Relaxed structures: BaSrSeTe

Films of BaSrSeTe with (11-20) faces were cut to different thicknesses. Each has the bulk's composition, and bare surfaces. The in-plane lattice was held at the bulk's, and all atoms relaxed.

The (11-20) surface of BaSrSeTe (R3m), 4.6 Å film, relaxed in r2SCAN (VASP):
8
Lattice="8.1962 0.0003 0 -2.7084 7.6975 0 0 0 15.3215" pbc="T T F"
Te 1.551 1.824 6.288
Ba -1.338 3.993 6.595
Se 4.167 5.922 6.733
Sr 1.585 7.66 6.959
Sr 2.94 3.812 8.362
Se 5.521 2.073 8.589
Ba 0.016 0.145 8.726
Te 0.197 5.673 9.034

The (11-20) surface of BaSrSeTe (R3m), 4.6 Å film, relaxed in PBEsol (Quantum ESPRESSO):
8
Lattice="8.0773 0.0007 0 -2.6688 7.585 0 0 0 15.3215" pbc="T T F"
Te 1.522 1.799 6.308
Ba -1.314 3.934 6.594
Se 4.11 5.835 6.736
Sr 1.561 7.549 6.957
Sr 2.896 3.757 8.364
Se 5.445 2.043 8.585
Ba 0.02 0.141 8.727
Te 0.188 5.591 9.013

The (11-20) surface of BaSrSeTe (R3m), 7.0 Å film, relaxed in r2SCAN (VASP):
12
Lattice="8.1962 0.0003 0 -2.7084 7.6975 0 0 0 17.643" pbc="T T F"
Te 1.707 1.943 6.302
Ba 6.669 3.938 6.464
Se 4.119 5.847 6.663
Sr 1.653 7.683 6.753
Ba 0.093 0.12 8.821
Se 5.55 2.001 8.821
Sr 2.925 3.867 8.821
Te 0.134 5.693 8.821
Sr 1.653 7.683 10.89
Se 4.119 5.847 10.98
Ba 6.669 3.938 11.178
Te 1.707 1.943 11.341

The (11-20) surface of BaSrSeTe (R3m), 7.0 Å film, relaxed in PBEsol (Quantum ESPRESSO):
12
Lattice="8.0773 0.0007 0 -2.6688 7.585 0 0 0 17.643" pbc="T T F"
Te 1.676 1.929 6.341
Ba 6.584 3.867 6.493
Se 4.06 5.759 6.685
Sr 1.624 7.573 6.778
Ba 0.092 0.118 8.821
Se 5.468 1.973 8.821
Sr 2.885 3.815 8.821
Te 0.129 5.605 8.821
Sr 1.624 7.573 10.865
Se 4.06 5.759 10.958
Ba 6.584 3.867 11.15
Te 1.676 1.929 11.302

The (11-20) surface of BaSrSeTe (R3m), 9.3 Å film, relaxed in r2SCAN (VASP):
16
Lattice="8.1962 0.0003 0 -2.7084 7.6975 0 0 0 19.9644" pbc="T T F"
Te 1.618 1.94 6.28
Ba 6.79 3.92 6.514
Se 4.109 5.813 6.62
Sr 4.345 0.033 6.764
Sr 2.938 3.862 8.633
Ba 0.02 0.053 8.665
Se 5.528 2.002 8.737
Te 0.197 5.783 8.808
Te 1.551 1.934 11.157
Se 4.174 5.851 11.227
Sr 4.292 0.013 11.331
Ba -1.334 3.902 11.299
Sr 2.991 3.882 13.2
Se 5.463 1.964 13.344
Ba 8.144 0.071 13.451
Te 0.263 5.789 13.684

The (11-20) surface of BaSrSeTe (R3m), 9.3 Å film, relaxed in PBEsol (Quantum ESPRESSO):
16
Lattice="8.0773 0.0007 0 -2.6688 7.585 0 0 0 19.9644" pbc="T T F"
Te 1.593 1.923 6.345
Ba 6.697 3.857 6.562
Se 4.046 5.721 6.654
Sr 4.28 0.034 6.797
Ba 0.02 0.049 8.687
Sr 2.899 3.812 8.67
Se 5.446 1.969 8.765
Te 0.195 5.699 8.826
Te 1.529 1.907 11.138
Se 4.111 5.761 11.2
Sr 4.233 0.02 11.295
Ba -1.314 3.842 11.278
Sr 2.945 3.827 13.167
Se 5.38 1.929 13.31
Ba 8.031 0.064 13.402
Te 0.258 5.715 13.619

The (11-20) surface of BaSrSeTe (R3m), 11.6 Å film, relaxed in r2SCAN (VASP):
20
Lattice="8.1962 0.0003 0 -2.7084 7.6975 0 0 0 22.2859" pbc="T T F"
Te 1.631 1.954 6.272
Ba 6.77 3.915 6.47
Se 4.124 5.826 6.606
Sr 4.343 0.013 6.717
Ba 0.045 0.057 8.705
Se 5.52 1.968 8.735
Sr 2.938 3.897 8.686
Te 0.18 5.774 8.784
Sr 4.339 0.041 11.143
Te 1.618 2.01 11.143
Ba 6.773 3.846 11.143
Se 4.127 5.808 11.143
Te 0.18 5.774 13.502
Ba 0.045 0.057 13.581
Se 5.52 1.968 13.551
Sr 2.938 3.897 13.6
Sr 4.343 0.013 15.569
Se 4.124 5.826 15.68
Ba 6.77 3.915 15.816
Te 1.631 1.954 16.014

The (11-20) surface of BaSrSeTe (R3m), 11.6 Å film, relaxed in PBEsol (Quantum ESPRESSO):
20
Lattice="8.0773 0.0007 0 -2.6688 7.585 0 0 0 22.2859" pbc="T T F"
Te 1.609 1.935 6.351
Ba 6.675 3.851 6.539
Se 4.063 5.738 6.659
Sr 4.277 0.011 6.771
Ba 0.046 0.056 8.747
Sr 2.899 3.844 8.729
Se 5.435 1.937 8.77
Te 0.179 5.688 8.825
Sr 4.274 0.045 11.143
Te 1.596 1.988 11.143
Ba 6.674 3.784 11.143
Se 4.065 5.722 11.143
Ba 0.046 0.056 13.539
Se 5.435 1.937 13.516
Te 0.179 5.688 13.461
Sr 2.899 3.844 13.557
Sr 4.277 0.011 15.515
Se 4.063 5.738 15.627
Ba 6.675 3.851 15.747
Te 1.609 1.935 15.935
